Relaxed structures: Ga3Al2N2P3

One point defect at a time was put into Ga3Al2N2P3: Ga interstitial; Li interstitial. The perfect cell has 50 atoms. Its lattice was held, and the atoms relaxed.

A neutral Ga interstitial in Ga3Al2N2P3 (I-4m2), 50-atom cell, relaxed in r2SCAN:
51
Lattice="3.5875 7.175 0 7.175 -3.5875 0 -1.7937 5.3812 -12.4718" pbc="T T T"
P 5.421 7.182 -11.154
P 5.429 3.582 -11.137
P 1.834 10.763 -11.138
P 1.804 3.646 -11.043
P 1.847 7.118 -11.04
Ga 7.193 3.519 -9.657
Ga 3.648 3.667 -9.69
Ga 3.689 7.143 -9.66
Ga 7.206 7.168 -9.735
Ga -0.022 3.616 -9.633
N 3.431 1.817 -8.713
N 4.061 5.392 -8.735
N 7.385 5.372 -8.706
N 3.618 8.96 -8.65
N -0.365 5.371 -8.65
Al 5.044 1.788 -7.805
Al 5.765 5.388 -7.773
Al 1.899 8.967 -7.777
Al 5.332 8.968 -7.77
Al 0.319 5.38 -6.905
Ga 3.291 5.368 -6.929
P 5.44 0.025 -6.303
P 1.765 3.563 -6.253
P 5.458 3.556 -6.315
P 1.797 7.187 -6.268
P 5.442 7.178 -6.284
Al 3.639 0.025 -4.799
Al 3.638 3.578 -4.792
Al 3.636 7.175 -4.774
Al 7.183 -0.06 -4.709
Al 7.196 3.639 -4.719
N 0.028 1.764 -3.901
N 3.643 1.804 -3.93
N 7.222 1.793 -3.92
N 3.617 5.373 -3.902
N 7.198 5.413 -3.916
Ga 1.851 1.792 -2.917
Ga 5.422 1.809 -2.9
Ga 1.839 5.377 -2.889
Ga 5.4 5.379 -2.893
Ga 8.99 5.379 -2.902
P 1.839 0.006 -1.488
P 5.414 0.002 -1.487
P 1.847 3.571 -1.472
P 8.992 3.597 -1.469
P 5.418 3.591 -1.442
Ga 3.624 0.002 -0.058
Ga 7.21 -0.006 -0.079
Ga 3.633 7.177 -0.08
Ga 3.617 3.539 -0.011
Ga 7.219 3.641 -0.018

A neutral Ga interstitial in Ga3Al2N2P3 (I-4m2), 50-atom cell, relaxed in PBEsol:
51
Lattice="3.5859 7.1718 0 7.1718 -3.5859 0 -1.7929 5.3788 -12.4301" pbc="T T T"
P 5.429 3.581 -11.092
P 5.414 7.174 -11.12
P 1.84 10.759 -11.101
P 1.798 3.649 -11.006
P 1.846 7.11 -11
Ga 3.641 3.666 -9.653
Ga 7.203 7.164 -9.704
Ga 7.194 3.511 -9.611
Ga -0.022 3.62 -9.587
Ga 3.687 7.141 -9.62
N 3.415 1.816 -8.701
N 4.056 5.389 -8.7
N 7.392 5.371 -8.687
N -0.367 5.369 -8.617
N 3.618 8.955 -8.626
Al 5.028 1.787 -7.794
Al 5.771 5.383 -7.758
Al 1.903 8.969 -7.76
Al 5.327 8.96 -7.752
Al 0.293 5.374 -6.85
Ga 3.279 5.374 -6.9
P 5.449 0.031 -6.283
P 5.45 3.555 -6.293
P 1.795 7.184 -6.251
P 5.431 7.166 -6.264
P 1.778 3.568 -6.237
Al 3.64 0.022 -4.78
Al 3.641 3.563 -4.751
Al 7.186 -0.057 -4.673
Al 7.191 3.644 -4.686
Al 3.631 7.176 -4.737
N 0.033 1.763 -3.888
N 3.642 1.793 -3.917
N 7.223 1.796 -3.916
N 3.615 5.366 -3.899
N 7.196 5.418 -3.905
Ga 1.853 1.79 -2.915
Ga 5.425 1.807 -2.901
Ga 1.84 5.376 -2.89
Ga 5.397 5.378 -2.894
Ga 8.986 5.377 -2.901
P 1.836 0.007 -1.488
P 5.414 0.002 -1.488
P 1.851 3.57 -1.471
P 8.987 3.596 -1.468
P 5.416 3.588 -1.442
Ga 3.623 0.003 -0.064
Ga 7.209 -0.01 -0.081
Ga 3.631 7.176 -0.079
Ga 3.617 3.535 -0.007
Ga 7.215 3.642 -0.015

A neutral Li interstitial in Ga3Al2N2P3 (I-4m2), 50-atom cell, relaxed in r2SCAN:
{"group": "I-4", "cell": {"a": 8.022, "c": 24.944}, "sites": [["Al", "4e", 0, 0, 0.1916], ["Al", "8g", 0.1038, 0.698, 0.3082], ["Al", "8g", 0.108, 0.7148, 0.6893], ["Ga", "2a", 0, 0, 0], ["Ga", "4e", 0, 0, 0.3859], ["Ga", "8g", 0.0967, 0.7001, 0.1147], ["Ga", "8g", 0.0992, 0.6992, 0.8834], ["Ga", "8g", 0.1009, 0.7005, 0.5001], ["Li", "2d", 0, 0.5, 0.75], ["N", "4f", 0, 0.5, 0.659], ["N", "8g", 0.0935, 0.2037, 0.345], ["N", "8g", 0.0996, 0.1987, 0.1562], ["P", "2c", 0, 0.5, 0.25], ["P", "4f", 0, 0.5, 0.0567], ["P", "8g", 0.0988, 0.2016, 0.7499], ["P", "8g", 0.0992, 0.2005, 0.9423], ["P", "8g", 0.1, 0.2022, 0.5574]]}

A neutral Li interstitial in Ga3Al2N2P3 (I-4m2), 50-atom cell, relaxed in PBEsol:
{"group": "I-4", "cell": {"a": 8.018, "c": 24.86}, "sites": [["Al", "4e", 0, 0, 0.1914], ["Al", "8g", 0.104, 0.6981, 0.3084], ["Al", "8g", 0.108, 0.7146, 0.6888], ["Ga", "2a", 0, 0, 0], ["Ga", "4e", 0, 0, 0.3858], ["Ga", "8g", 0.0966, 0.6999, 0.1149], ["Ga", "8g", 0.0991, 0.6992, 0.8829], ["Ga", "8g", 0.1011, 0.7006, 0.5001], ["Li", "2d", 0, 0.5, 0.75], ["N", "4f", 0, 0.5, 0.6593], ["N", "8g", 0.093, 0.204, 0.3451], ["N", "8g", 0.0995, 0.1986, 0.1563], ["P", "2c", 0, 0.5, 0.25], ["P", "4f", 0, 0.5, 0.0567], ["P", "8g", 0.0986, 0.202, 0.7499], ["P", "8g", 0.0991, 0.2006, 0.9422], ["P", "8g", 0.1, 0.2026, 0.5576]]}
